Relaxed structures: Sr2RuS4

Hydrostatic pressure was applied to Sr2RuS4. The atoms and the lattice relaxed at each pressure.

Sr2RuS4 (I4/mmm), unstable to distortion according to a learned potential, relaxed in vdW-DF-cx (VASP):
{"group": "I4/mmm", "cell": {"a": 4.516, "c": 15.306}, "sites": [["Ru", "2a", 0, 0, 0], ["S", "4c", 0, 0.5, 0], ["S", "4e", 0, 0, 0.1645], ["Sr", "4e", 0, 0, 0.3545]]}

Sr2RuS4 (I4/mmm), unstable to distortion according to a learned potential, relaxed in SCAN+rVV10 (VASP):
{"group": "I4/mmm", "cell": {"a": 4.524, "c": 15.396}, "sites": [["Ru", "2a", 0, 0, 0], ["S", "4c", 0, 0.5, 0], ["S", "4e", 0, 0, 0.1643], ["Sr", "4e", 0, 0, 0.354]]}

Sr2RuS4 (I4/mmm), unstable to distortion according to a learned potential, relaxed in revTPSS (VASP):
{"group": "I4/mmm", "cell": {"a": 4.542, "c": 15.43}, "sites": [["Ru", "2a", 0, 0, 0], ["S", "4c", 0, 0.5, 0], ["S", "4e", 0, 0, 0.1639], ["Sr", "4e", 0, 0, 0.3546]]}

Sr2RuS4 (I4/mmm), unstable to distortion according to a learned potential, relaxed in WC (SIESTA):
{"group": "I4/mmm", "cell": {"a": 4.533, "c": 15.295}, "sites": [["Ru", "2a", 0, 0, 0], ["S", "4c", 0, 0.5, 0], ["S", "4e", 0, 0, 0.1645], ["Sr", "4e", 0, 0, 0.3542]]}

Sr2RuS4 (I4/mmm), at 1 GPa, relaxed in r2SCAN (VASP):
{"group": "I4/mmm", "cell": {"a": 4.526, "c": 15.378}, "sites": [["Ru", "2a", 0, 0, 0], ["S", "4c", 0, 0.5, 0], ["S", "4e", 0, 0, 0.1643], ["Sr", "4e", 0, 0, 0.354]]}

Sr2RuS4 (I4/mmm), at 1 GPa, relaxed in PBEsol (Quantum ESPRESSO):
{"group": "I4/mmm", "cell": {"a": 4.481, "c": 15.145}, "sites": [["Ru", "2a", 0, 0, 0], ["S", "4c", 0, 0.5, 0], ["S", "4e", 0, 0, 0.1647], ["Sr", "4e", 0, 0, 0.354]]}

Sr2RuS4 (I4/mmm), at 1 GPa, relaxed in vdW-DF-cx (VASP):
{"group": "I4/mmm", "cell": {"a": 4.5, "c": 15.214}, "sites": [["Ru", "2a", 0, 0, 0], ["S", "4c", 0, 0.5, 0], ["S", "4e", 0, 0, 0.1649], ["Sr", "4e", 0, 0, 0.3545]]}

Sr2RuS4 (I4/mmm), at 1 GPa, relaxed in SCAN+rVV10 (VASP):
{"group": "I4/mmm", "cell": {"a": 4.508, "c": 15.314}, "sites": [["Ru", "2a", 0, 0, 0], ["S", "4c", 0, 0.5, 0], ["S", "4e", 0, 0, 0.1647], ["Sr", "4e", 0, 0, 0.3541]]}

Sr2RuS4 (I4/mmm), at 1 GPa, relaxed in revTPSS (VASP):
{"group": "I4/mmm", "cell": {"a": 4.525, "c": 15.335}, "sites": [["Ru", "2a", 0, 0, 0], ["S", "4c", 0, 0.5, 0], ["S", "4e", 0, 0, 0.1644], ["Sr", "4e", 0, 0, 0.3547]]}

Sr2RuS4 (I4/mmm), at 1 GPa, relaxed in WC (SIESTA):
{"group": "I4/mmm", "cell": {"a": 4.516, "c": 15.21}, "sites": [["Ru", "2a", 0, 0, 0], ["S", "4c", 0, 0.5, 0], ["S", "4e", 0, 0, 0.1649], ["Sr", "4e", 0, 0, 0.3542]]}

Sr2RuS4 (I4/mmm), at 2 GPa, relaxed in r2SCAN (VASP):
{"group": "I4/mmm", "cell": {"a": 4.51, "c": 15.293}, "sites": [["Ru", "2a", 0, 0, 0], ["S", "4c", 0, 0.5, 0], ["S", "4e", 0, 0, 0.1647], ["Sr", "4e", 0, 0, 0.3541]]}

Sr2RuS4 (I4/mmm), at 2 GPa, relaxed in PBEsol (Quantum ESPRESSO):
{"group": "I4/mmm", "cell": {"a": 4.466, "c": 15.063}, "sites": [["Ru", "2a", 0, 0, 0], ["S", "4c", 0, 0.5, 0], ["S", "4e", 0, 0, 0.1651], ["Sr", "4e", 0, 0, 0.3541]]}

Sr2RuS4 (I4/mmm), at 2 GPa, relaxed in vdW-DF-cx (VASP):
{"group": "I4/mmm", "cell": {"a": 4.485, "c": 15.131}, "sites": [["Ru", "2a", 0, 0, 0], ["S", "4c", 0, 0.5, 0], ["S", "4e", 0, 0, 0.1653], ["Sr", "4e", 0, 0, 0.3546]]}

Sr2RuS4 (I4/mmm), at 2 GPa, relaxed in SCAN+rVV10 (VASP):
{"group": "I4/mmm", "cell": {"a": 4.492, "c": 15.237}, "sites": [["Ru", "2a", 0, 0, 0], ["S", "4c", 0, 0.5, 0], ["S", "4e", 0, 0, 0.165], ["Sr", "4e", 0, 0, 0.3541]]}

Sr2RuS4 (I4/mmm), at 2 GPa, relaxed in revTPSS (VASP):
{"group": "I4/mmm", "cell": {"a": 4.508, "c": 15.247}, "sites": [["Ru", "2a", 0, 0, 0], ["S", "4c", 0, 0.5, 0], ["S", "4e", 0, 0, 0.1648], ["Sr", "4e", 0, 0, 0.3547]]}

Sr2RuS4 (I4/mmm), at 2 GPa, relaxed in WC (SIESTA):
{"group": "I4/mmm", "cell": {"a": 4.5, "c": 15.126}, "sites": [["Ru", "2a", 0, 0, 0], ["S", "4c", 0, 0.5, 0], ["S", "4e", 0, 0, 0.1653], ["Sr", "4e", 0, 0, 0.3542]]}

Sr2RuS4 (I4/mmm), at 4 GPa, relaxed in r2SCAN (VASP):
{"group": "I4/mmm", "cell": {"a": 4.48, "c": 15.14}, "sites": [["Ru", "2a", 0, 0, 0], ["S", "4c", 0, 0.5, 0], ["S", "4e", 0, 0, 0.1654], ["Sr", "4e", 0, 0, 0.3542]]}

Sr2RuS4 (I4/mmm), at 4 GPa, relaxed in PBEsol (Quantum ESPRESSO):
{"group": "I4/mmm", "cell": {"a": 4.437, "c": 14.913}, "sites": [["Ru", "2a", 0, 0, 0], ["S", "4c", 0, 0.5, 0], ["S", "4e", 0, 0, 0.1658], ["Sr", "4e", 0, 0, 0.3544]]}

Sr2RuS4 (I4/mmm), at 4 GPa, relaxed in vdW-DF-cx (VASP):
{"group": "I4/mmm", "cell": {"a": 4.456, "c": 14.982}, "sites": [["Ru", "2a", 0, 0, 0], ["S", "4c", 0, 0.5, 0], ["S", "4e", 0, 0, 0.166], ["Sr", "4e", 0, 0, 0.3548]]}

Sr2RuS4 (I4/mmm), at 4 GPa, relaxed in SCAN+rVV10 (VASP):
{"group": "I4/mmm", "cell": {"a": 4.465, "c": 15.072}, "sites": [["Ru", "2a", 0, 0, 0], ["S", "4c", 0, 0.5, 0], ["S", "4e", 0, 0, 0.1656], ["Sr", "4e", 0, 0, 0.3544]]}

Sr2RuS4 (I4/mmm), at 4 GPa, relaxed in revTPSS (VASP):
{"group": "I4/mmm", "cell": {"a": 4.478, "c": 15.09}, "sites": [["Ru", "2a", 0, 0, 0], ["S", "4c", 0, 0.5, 0], ["S", "4e", 0, 0, 0.1655], ["Sr", "4e", 0, 0, 0.3549]]}

Sr2RuS4 (I4/mmm), at 4 GPa, relaxed in WC (SIESTA):
{"group": "I4/mmm", "cell": {"a": 4.471, "c": 14.977}, "sites": [["Ru", "2a", 0, 0, 0], ["S", "4c", 0, 0.5, 0], ["S", "4e", 0, 0, 0.166], ["Sr", "4e", 0, 0, 0.3544]]}
